Relaxed structures: SnS

In SnS, every S atom was replaced by O, Se or Te. Each began in the structure of SnS, and the atoms and the lattice relaxed within its symmetry.

SnO (Fm-3m), unstable to distortion according to a learned potential, relaxed in PBEsol (GPAW):
{"group": "Fm-3m", "cell": {"a": 5.03}, "sites": [["O", "4a", 0, 0, 0], ["Sn", "4b", 0, 0, 0.5]]}

SnSe (Fm-3m), held on the lattice of SnS, relaxed in PBEsol (GPAW):
{"group": "Fm-3m", "cell": {"a": 5.739}, "sites": [["Se", "4a", 0, 0, 0], ["Sn", "4b", 0, 0, 0.5]]}
